Computed properties of TaNb3Ge2Se2 (C2)

TaNb3Ge2Se2 was built from Nb2GeSe (Imm2; itself made from NbP by substitution) by replacing 25% of the Nb by Ta in an ordered pattern.

How was it computed?
GPAW relaxed the cell in PBE, with GPAW's PBE PAW data sets, plane waves to 450 eV, Gaussian smearing of 0.1 eV. A copy was also relaxed with the machine-learned potential PET-MAD-S 1.6.

Computing times, on virtual CPUs of a shared server
Method | k-points | One run
PBE (GPAW) | 9×8×9 | 2.2 min on 8 CPUs
PET-MAD-S 1.6 | n/a | under 1 s on 1 CPU
One run is the wall time to compute the 8-atom cell from scratch, at fixed geometry with those k-points, plus any analysis of its bands, orbitals and charges, which differs between methods.

Where are the atoms?
The crystal is monoclinic (C2). Its primitive cell in extended XYZ format, in Å:
8
Lattice="3.5562 3.4255 0 3.5563 -3.4256 0 -1.7781 -1.7128 -5.8373" pbc="T T T"
Ge 3.559 1.707 -1.964
Ge 3.554 -1.707 -1.964
Se 1.778 1.713 -4.877
Se 1.778 -1.713 -4.876
Ta 1.778 1.713 -0.021
Nb 1.778 -1.713 -0.017
Nb 1.772 -0.001 -2.886
Nb 5.341 0.001 -2.886

Ta has 2 Ge at 2.63 and 4 Se at 2.66 Å.

What does the calculation predict?
Formation energy (eV/atom): PBE gives −0.474, PET-MAD-S 1.6 gives −0.549
Volume per atom (Å³): PBE gives 17.78, PET-MAD-S 1.6 gives 17.58
Bulk modulus (GPa): PET-MAD-S 1.6 gives 158

It has no band gap in PBE.

What is known of its stability?
At 0 K, PET-MAD-S 1.6 finds no imaginary vibration in a supercell of 64 atoms.